Orthorhombic Li2Mn3B2 from first principles

The starting structure is that of Li2Rh3B2 (Pbam), with Rh replaced by Mn.

VASP relaxed the atoms and the lattice in PBE, with PBE PAW potentials (Li_sv, B, Mn_pv), a 520 eV cutoff, Gaussian smearing of 0.1 eV and 5×3×9 k-points along the computed cell's own vectors. The spins are collinear and spin–orbit coupling is left out, so no moment has an orbital part. An atom's moment is the part within a sphere round it, so the atoms' moments needn't add up to the cell's. In a test, such moments on V to Ni lay typically 0.2 to 0.4 μB from measured ordered moments. In a test, a search of spin orders like the one below ended with antiparallel spins for three in four known antiferromagnets, and with parallel ones for seven in eight ferromagnets.

Computing times, on virtual CPUs of a shared server
Method | k-points | Work | Runs | Total CPU time
PBE (VASP) | 5×3×9 | 1 cell of 14 atoms, relaxed | 7 | 3.7 h
A total includes any relaxation, mostly from another method's geometry, and further runs for band edges, spin states, other properties or references, whose cells and meshes can differ.

The PBE formation energy is against the pure elements, each relaxed by the same method, and has no fitted corrections. In a test on known compounds, such values lay typically 0.05 eV per atom from measured enthalpies, and over 0.18 in one case of ten. It doesn't show whether the crystal is stable against other compounds.

Property | Method and value
Net spin moment of the 14-atom cell | PBE gives 12.07 μB
Formation energy | PBE gives −0.086 eV/atom
Volume | PBE gives 10.12 Å³ per atom

In PBE the state given has parallel spins, and no gap or one of under 0.1 eV. Its spins started with sizes of 4 μB on Mn. The crystal was first relaxed from a start with parallel spins, and two other patterns of signs were then tried at that geometry. The first state is the one given. The nearest other had antiparallel spins that cancel, and lay 30 meV per atom of Mn above it. An order that wasn't tried may lie lower. The relaxation kept the symmetry of the atoms and their starting spins. Any distortions of under 0.02 Å were then averaged out.

The crystal is orthorhombic (Pbam). Its 14-atom cell in POSCAR format:
Li2Mn3B2
1.0
5.5556 0 0
0 8.9839 0
0 0 2.8384
Li B Mn
4 4 6
Direct
0.3445 0.0695 0.5
0.6555 0.9305 0.5
0.1555 0.5695 0.5
0.8445 0.4305 0.5
0.0555 0.8297 0.5
0.5555 0.6703 0.5
0.4445 0.3297 0.5
0.9445 0.1703 0.5
0.3226 0.7739 0
0.1774 0.2739 0
0.5 0.5 0
0.6774 0.2261 0
0.8226 0.7261 0
0 0 0

Spin moments in μB, in the same order of atoms:
PBE: −0.01 −0.01 −0.01 −0.01 −0.14 −0.14 −0.14 −0.14 2.10 2.10 1.99 2.10 2.10 1.99